Relaxed structures: Mo2S2SeTe

Biaxial strain was applied to Mo2S2SeTe in the (0001) plane. Positive strain is tensile. The atoms and the rest of the lattice relaxed, so that the only stress is the imposed one.

Mo2S2SeTe (P3m1), -2.4% biaxial strain in the (0001) plane, relaxed in PBE+D3(BJ) (GPAW):
{"group": "P3m1", "cell": {"a": 3.18, "c": 12.732}, "sites": [["Mo", "1a", 0, 0, 0.7536], ["Mo", "1c", "2/3", "1/3", 0.2394], ["S", "1c", "2/3", "1/3", 0.6314], ["S", "1c", "2/3", "1/3", 0.8759], ["Se", "1a", 0, 0, 0.1063], ["Te", "1a", 0, 0, 0.3934]]}

Mo2S2SeTe (P3m1), -1.2% biaxial strain in the (0001) plane, relaxed in PBE+D3(BJ) (GPAW):
{"group": "P3m1", "cell": {"a": 3.22, "c": 12.671}, "sites": [["Mo", "1a", 0, 0, 0.7536], ["Mo", "1c", "2/3", "1/3", 0.2394], ["S", "1c", "2/3", "1/3", 0.6319], ["S", "1c", "2/3", "1/3", 0.8756], ["Se", "1a", 0, 0, 0.1069], ["Te", "1a", 0, 0, 0.3927]]}

Mo2S2SeTe (P3m1), +1.2% biaxial strain in the (0001) plane, relaxed in PBE+D3(BJ) (GPAW):
{"group": "P3m1", "cell": {"a": 3.298, "c": 12.555}, "sites": [["Mo", "1a", 0, 0, 0.7537], ["Mo", "1c", "2/3", "1/3", 0.2394], ["S", "1c", "2/3", "1/3", 0.6327], ["S", "1c", "2/3", "1/3", 0.8749], ["Se", "1a", 0, 0, 0.108], ["Te", "1a", 0, 0, 0.3913]]}

Mo2S2SeTe (P3m1), +2.4% biaxial strain in the (0001) plane, relaxed in PBE+D3(BJ) (GPAW):
{"group": "P3m1", "cell": {"a": 3.337, "c": 12.468}, "sites": [["Mo", "1a", 0, 0, 0.7542], ["Mo", "1c", "2/3", "1/3", 0.2389], ["S", "1c", "2/3", "1/3", 0.6334], ["S", "1c", "2/3", "1/3", 0.8749], ["Se", "1a", 0, 0, 0.108], ["Te", "1a", 0, 0, 0.3906]]}

Mo2S2SeTe (P3m1), +2.4% biaxial strain in the (0001) plane, other dimensions held, relaxed in PBE+D3(BJ) (GPAW):
{"group": "P3m1", "cell": {"a": 3.337, "c": 12.605}, "sites": [["Mo", "1a", 0, 0, 0.7541], ["Mo", "1c", "2/3", "1/3", 0.2391], ["S", "1c", "2/3", "1/3", 0.6345], ["S", "1c", "2/3", "1/3", 0.8737], ["Se", "1a", 0, 0, 0.1093], ["Te", "1a", 0, 0, 0.3893]]}
